Computed properties of Cs3KRb2Au3Br3 (Cm)

This crystal was modelled from CsRbAuCl (R3m) by replacing 33.3% of the Rb by K in an ordered pattern, then replacing Cl by Br.

The geometry is from r2SCAN (our DFT code, 500 eV cutoff) under symmetry constraints. Values from PBEsol (our DFT code) and the machine-learned potential PET-MAD-S 1.6 follow a separate relaxation.

Computing times, on virtual CPUs of a shared AMD EPYC server
Method | k-points | One run
r2SCAN (our DFT code) | 3×3×3 | 94 s on 1 CPU
PBEsol (our DFT code) | 3×3×3 | 57 s on 1 CPU
MS-B86bl (VASP) | 3×3×3 | not given
HSE06 (Quantum ESPRESSO) | 2×2×2 | not given
CAM-B3LYP (our DFT code) | 2×2×2 | 69 s on 2 CPUs
PET-MAD-S 1.6 | n/a | under 1 s on 1 CPU
One run is the wall time to compute the 12-atom cell from scratch, at fixed geometry with those k-points, plus any analysis of its bands, orbitals and charges, which differs between methods.

The formation energy's elemental references include the Br2 molecule.

Property | Method and value
Band gap (eV) | r2SCAN gives 3.20, PBEsol gives 2.84
Formation energy (eV/atom) | r2SCAN gives −1.180, PBEsol gives −0.971, PET-MAD-S 1.6 gives −1.167
Volume per atom (Å³) | r2SCAN gives 44.19, PBEsol gives 42.25, PET-MAD-S 1.6 gives 43.63
Mean static permittivity | r2SCAN gives 5.6, PBEsol gives 6.2

In r2SCAN the gap is direct. CAM-B3LYP typically makes a semiconductor's gap 2.5 eV too wide. The hybrid CAM-B3LYP in our DFT code disagrees on the band gap, giving 5.86 eV.

At 0 K, r2SCAN finds no imaginary vibration at the zone centre.

{"space_group": "Cm (No. 8)", "abc_angstrom": [8.612, 14.914, 8.743], "angles": [90, 109.18, 90], "sites": [["Br", "2a", 0.2559, 0, 0.7454], ["Br", "4b", 0.2441, 0.3369, 0.7434], ["K", "2a", 0.5071, 0, 0.5214], ["Rb", "4b", 0.0053, 0.1661, 0.5159], ["Cs", "2a", 0.0047, 0, 0.0136], ["Cs", "4b", 0.0044, 0.3313, 0.0136], ["Au", "4b", 0.2641, 0.1626, 0.2796], ["Au", "2a", 0.7506, 0, 0.2774]]}